Ta5C6 (P63/mcm)

This crystal was modelled from Ta5N6 (P63/mcm) by replacing N by C.

How was it computed?
PBEsol: plane-wave DFT (VASP), gave the structure
PET-OMat-S: machine-learned potential, relaxed for itself

Computing times, on virtual CPUs of a shared server
Method | k-points | One run
PBEsol (VASP) | 7×7×3 | 2.1 min on 4 CPUs
PET-OMat-S | n/a | under 1 s on 1 CPU
One run is the wall time to compute the 22-atom cell from scratch, at fixed geometry with those k-points, plus any analysis of its bands, orbitals and charges, which differs between methods.

The density of states is a broadened average over interpolated bands, and can be 20% or more from the value at the Fermi level itself. The formation energy's elemental references include diamond-cubic C.

Where are the atoms?
The crystal is hexagonal, P63/mcm (No. 193), with a = 5.440 Å, c = 10.031 Å. Its sites are C 12k (0, 0.6583, 0.1259); Ta 6g (0, 0.3198, 1/4), 4d (1/3, 2/3, 0).

What does the calculation predict?
Property | PBEsol | PET-OMat-S
Formation energy (eV/atom) | −0.203 | −0.234
Volume per atom (Å³) | 11.68 | 11.97
Bulk modulus (GPa) | n/a | 254
Density of states within 0.4 eV of E_F (states/eV per atom) | 0.31 | n/a

It has no band gap in PBEsol, and the states at the Fermi level are mainly Ta d and C p.

What is known of its stability?
At 0 K, PET-OMat-S finds no imaginary vibration at the zone centre.